Relaxed structures: Pb3SnS4

In Pb3SnS4, a fraction x of the S atoms was replaced by Te. Every composition used one cell of 16 atoms with 8 of these sites, and the atoms and the lattice relaxed.

Pb3SnS4 (C2/m), relaxed in r2SCAN (VASP):
{"group": "C2/m", "cell": {"a": 7.27, "b": 4.197, "c": 13.92, "beta": 100.03}, "sites": [["Pb", "2d", 0, 0.5, 0.5], ["Pb", "4i", 0.2489, 0.5, 0.2466], ["S", "4i", 0.1244, 0, 0.3732], ["S", "4i", 0.1269, 0.5, 0.8808], ["Sn", "2a", 0, 0, 0]]}

Pb3SnS4 (C2/m), relaxed in PBEsol (GPAW):
{"group": "C2/m", "cell": {"a": 7.169, "b": 4.138, "c": 13.724, "beta": 100.03}, "sites": [["Pb", "2d", 0, 0.5, 0.5], ["Pb", "4i", 0.2489, 0.5, 0.2465], ["S", "4i", 0.1244, 0, 0.3731], ["S", "4i", 0.1271, 0.5, 0.8812], ["Sn", "2a", 0, 0, 0]]}

Pb6Sn2Te3S5 (Cm), relaxed in PBEsol (GPAW):
{"group": "Cm", "cell": {"a": 26.681, "b": 4.289, "c": 7.976, "beta": 95.47}, "sites": [["Pb", "2a", 0.1104, 0.5, 0.8278], ["Pb", "2a", 0.1253, 0, 0.4025], ["Pb", "2a", 0.2461, 0, 0.7522], ["Pb", "2a", 0.2521, 0.5, 0.213], ["Pb", "2a", 0.375, 0.5, 0.6732], ["Pb", "2a", 0.3808, 0, 0.1221], ["S", "2a", 0.0546, 0, 0.6333], ["S", "2a", 0.064, 0.5, 0.2296], ["S", "2a", 0.1826, 0.5, 0.5962], ["S", "2a", 0.3125, 0.5, 0.9385], ["S", "2a", 0.4437, 0.5, 0.2743], ["Sn", "2a", 0.0014, 0.5, 0.4702], ["Sn", "2a", 0.0111, 0, 0.0563], ["Te", "2a", 0.1757, 0, 0.0431], ["Te", "2a", 0.3137, 0, 0.437], ["Te", "2a", 0.4509, 0, 0.8306]]}

Pb6Sn2Te5S3 (Cm), unstable to distortion according to a learned potential, relaxed in PBEsol (GPAW):
{"group": "Cm", "cell": {"a": 28.784, "b": 4.382, "c": 7.683, "beta": 95.84}, "sites": [["Pb", "2a", 0.1197, 0.5, 0.8623], ["Pb", "2a", 0.1287, 0, 0.3448], ["Pb", "2a", 0.2418, 0.5, 0.2163], ["Pb", "2a", 0.2518, 0, 0.7658], ["Pb", "2a", 0.378, 0.5, 0.5989], ["Pb", "2a", 0.3859, 0, 0.1583], ["S", "2a", 0.0579, 0, 0.7026], ["S", "2a", 0.1793, 0, 0.0563], ["S", "2a", 0.4442, 0.5, 0.35], ["Sn", "2a", 0.0057, 0, 0.9634], ["Sn", "2a", 0.4989, 0, 0.5018], ["Te", "2a", 0.0582, 0.5, 0.1943], ["Te", "2a", 0.1875, 0.5, 0.5733], ["Te", "2a", 0.3048, 0, 0.4336], ["Te", "2a", 0.3205, 0.5, 0.9599], ["Te", "2a", 0.437, 0, 0.8183]]}

Pb3SnTe3S (Cm), relaxed in PBEsol (GPAW):
{"group": "Cm", "cell": {"a": 29.037, "b": 4.428, "c": 7.658, "beta": 95.23}, "sites": [["Pb", "2a", 0.1171, 0, 0.3469], ["Pb", "2a", 0.1244, 0.5, 0.8927], ["Pb", "2a", 0.2507, 0, 0.7242], ["Pb", "2a", 0.2567, 0.5, 0.2757], ["Pb", "2a", 0.3718, 0.5, 0.6132], ["Pb", "2a", 0.3757, 0, 0.1261], ["S", "2a", 0.0573, 0.5, 0.1911], ["S", "2a", 0.3135, 0, 0.4485], ["Sn", "2a", 0.0027, 0, 0.0061], ["Sn", "2a", 0.0057, 0.5, 0.4772], ["Te", "2a", 0.0611, 0, 0.6923], ["Te", "2a", 0.1798, 0.5, 0.5605], ["Te", "2a", 0.1926, 0, 0.072], ["Te", "2a", 0.3109, 0.5, 0.9391], ["Te", "2a", 0.44, 0.5, 0.318], ["Te", "2a", 0.44, 0, 0.8163]]}

Pb3SnTe4 (C2/m), relaxed in r2SCAN (VASP):
{"group": "C2/m", "cell": {"a": 7.952, "b": 4.591, "c": 15.245, "beta": 100.02}, "sites": [["Pb", "2d", 0, 0.5, 0.5], ["Pb", "4i", 0.2489, 0.5, 0.2468], ["Sn", "2a", 0, 0, 0], ["Te", "4i", 0.1245, 0, 0.3733], ["Te", "4i", 0.1268, 0.5, 0.8805]]}

Pb3SnTe4 (C2/m), relaxed in PBEsol (GPAW):
{"group": "C2/m", "cell": {"a": 7.825, "b": 4.517, "c": 15.004, "beta": 100.02}, "sites": [["Pb", "2d", 0, 0.5, 0.5], ["Pb", "4i", 0.2489, 0.5, 0.2467], ["Sn", "2a", 0, 0, 0], ["Te", "4i", 0.1245, 0, 0.3733], ["Te", "4i", 0.1269, 0.5, 0.8806]]}
